Magnetic moments of Dy3FeGe2 (Pnma)

The starting structure is that of Ce3NiGe2 (Pnma), with Ce replaced by Dy, and Ni replaced by Fe.

Method
VASP relaxed the atoms and the lattice in PBE, with PBE PAW potentials (Fe_pv, Ge_d, Dy_3), a 520 eV cutoff, Gaussian smearing of 0.1 eV and 2×6×3 k-points along the computed cell's own vectors. The spins are collinear and spin–orbit coupling is left out, so no moment has an orbital part. An atom's moment is the part within a sphere round it, so the atoms' moments needn't add up to the cell's. In a test, such moments on V to Ni lay typically 0.2 to 0.4 μB from measured ordered moments. In a test, a search of spin orders like the one below ended with antiparallel spins for three in four known antiferromagnets, and with parallel ones for seven in eight ferromagnets.

Computing times, on virtual CPUs of a shared Intel Xeon server
Method | k-points | Work | Runs | Total CPU time
PBE (VASP) | 2×6×3 | 1 cell of 24 atoms, relaxed | 7 | 12 h
A total includes any relaxation, mostly from another method's geometry, and further runs for band edges, spin states, other properties or references, whose cells and meshes can differ.

The 4f electrons of Dy are frozen in the core, as in Dy³⁺, so no computed moment includes theirs. By Hund's rules the free ion has 10 μB, from spin and orbit together, and a crystal's field can lower that. The PBE formation energy is against the pure elements, each relaxed by the same method, and has no fitted corrections. In a test on known compounds, such values lay typically 0.05 eV per atom from measured enthalpies, and over 0.18 in one case of ten. It doesn't show whether the crystal is stable against other compounds.

Structure
The crystal is orthorhombic (Pnma). Its 24-atom cell in POSCAR format:
Dy3FeGe2
1.0
11.554 0 0
0 4.1447 0
0 0 11.1725
Fe Ge Dy
4 8 12
Direct
0.6292 0.25 0.3704
0.1292 0.25 0.1296
0.3708 0.75 0.6296
0.8708 0.75 0.8704
0.8077 0.25 0.494
0.3077 0.25 0.006
0.1923 0.75 0.506
0.6923 0.75 0.994
0.9814 0.25 0.8145
0.4814 0.25 0.6855
0.0186 0.75 0.1855
0.5186 0.75 0.3145
0.5543 0.25 0.1278
0.0543 0.25 0.3722
0.4457 0.75 0.8722
0.9457 0.75 0.6278
0.7239 0.25 0.7954
0.2239 0.25 0.7046
0.2761 0.75 0.2046
0.7761 0.75 0.2954
0.8788 0.25 0.0564
0.3788 0.25 0.4436
0.1212 0.75 0.9436
0.6212 0.75 0.5564

Spin moments in μB, without the 4f electrons of Dy, in the same order of atoms:
PBE: 1.45 1.45 −1.45 −1.45 −0.01 −0.01 0.01 0.01 −0.02 −0.02 0.02 0.02 −0.09 −0.09 0.09 0.09 0.15 0.15 −0.15 −0.15 −0.01 −0.01 0.01 0.01

Results
Net spin moment of the 24-atom cell, without the 4f electrons of Dy: PBE gives 0.00 μB
Formation energy: PBE gives −0.627 eV/atom
Volume: PBE gives 22.29 Å³ per atom

In PBE the state given has antiparallel spins that cancel, and no gap or one of under 0.1 eV. Its spins started with sizes of 3 μB on Fe. The crystal was first relaxed from a start with parallel spins, and two other patterns of signs were then tried at that geometry. The lower lay 2 meV per atom of Fe below the first state, so it was relaxed in its turn and is the one given. The first had parallel spins, with a net moment of 3.44 μB for this cell. So small a difference leaves the true order open. The relaxation kept the symmetry of the atoms and their starting spins. Any distortions of under 0.02 Å were then averaged out.